Monoclinic Zn4Ga5Al2 from first principles

The starting structure is a calculated one from the Alexandria database (agm005669667).

GPAW relaxed the cell in PBEsol, with GPAW's PBE PAW data sets, plane waves to 500 eV, Gaussian smearing of 0.1 eV. A copy was also relaxed with the machine-learned potential PET-OMat-S.

Computing times, on virtual CPUs of a shared Intel Xeon server
Method | k-points | One run
PBEsol (GPAW) | 11×6×11 | 11 min on 8 CPUs
r2SCAN (VASP) | 11×6×11 | not given
PET-OMat-S | n/a | under 1 s on 1 CPU
One run is the wall time to compute the 11-atom cell from scratch, at fixed geometry with those k-points, plus any analysis of its bands, orbitals and charges, which differs between methods.

The density of states is a broadened average over interpolated bands, and can be 20% or more from the value at the Fermi level itself.

The crystal is monoclinic (C2/m). Its primitive cell in fractional coordinates:
a, b, c = 2.886, 6.157, 11.883 Å; α, β, γ = 118.99°, 96.97°, 90°
Al 0.0849 0.4923 0.1698
Al 0.9151 0.5077 0.8302
Zn 0.3719 0.773 0.7438
Zn 0.6281 0.227 0.2562
Zn 0.459 0.2566 0.9179
Zn 0.541 0.7434 0.0821
Ga 0 0 0
Ga 0.222 0.6298 0.4439
Ga 0.778 0.3702 0.5561
Ga 0.3257 0.0829 0.6515
Ga 0.6743 0.9171 0.3485

Property | Method and value
Formation energy (eV/atom) | PBEsol gives 0.052, PET-OMat-S gives 0.041
Volume per atom (Å³) | PBEsol gives 16.63, PET-OMat-S gives 17.59
Density of states within 0.4 eV of E_F (states/eV per atom) | PBEsol gives 0.35

It has no band gap in PBEsol.

At 0 K, PET-OMat-S finds a vibration that is very soft or unstable. In PBEsol it is unstable against its elements.